Relaxed structures: CaAgNiP2

Films of CaAgNiP2 with (100) faces were cut to different thicknesses. Each has the bulk's composition, and bare surfaces. The in-plane lattice was held at the bulk's, and all atoms relaxed.

The (100) surface of CaAgNiP2 (I-4m2), 4.0 Å film, relaxed in PBEsol (VASP):
10
Lattice="9.8012 0 0 0 4.0336 0 0 0 15.017" pbc="T T F"
Ag 2.048 0 5.75
P 0.795 2.017 6.267
Ca 5.521 2.017 6.665
P 8.513 2.017 7.159
Ni 2.725 2.017 7.399
Ni 7.625 0 7.618
P 3.613 0 7.858
Ca 0.621 0 8.352
P 5.696 0 8.75
Ag 6.948 2.017 9.267

The (100) surface of CaAgNiP2 (I-4m2), 6.1 Å film, relaxed in PBEsol (VASP):
15
Lattice="9.8012 0 0 0 4.0336 0 0 0 17.0341" pbc="T T F"
P 8.59 2.017 6.299
Ag 2.327 0 6.392
P 0.99 2.017 6.558
Ca 4.989 2.017 6.665
Ni 7.567 0 6.791
Ca 0.073 0 8.517
P 3.646 0 8.517
P 6.044 0 8.517
Ni 2.367 2.017 8.517
Ag 7.552 2.017 8.517
Ni 7.567 0 10.243
Ca 4.989 2.017 10.369
P 0.99 2.017 10.476
Ag 2.327 0 10.642
P 8.59 2.017 10.735

The (100) surface of CaAgNiP2 (I-4m2), 8.1 Å film, relaxed in PBEsol (VASP):
20
Lattice="9.8012 0 0 0 4.0336 0 0 0 19.0511" pbc="T T F"
Ag 2.02 0 6.109
P 0.81 2.017 6.339
Ca 5.394 2.017 6.547
P 8.436 2.017 6.563
Ni 7.556 0 6.956
Ni 2.679 2.017 7.706
P 3.708 0 7.967
P 5.938 0 8.467
Ca 0.064 0 8.581
Ag 7.5 2.017 8.931
Ag 2.6 0 10.12
Ca 4.964 2.017 10.47
P 1.038 2.017 10.584
P 8.608 2.017 11.084
Ni 7.58 0 11.345
Ni 2.655 2.017 12.095
Ca 0.493 0 12.505
P 3.536 0 12.488
P 5.711 0 12.712
Ag 6.92 2.017 12.942
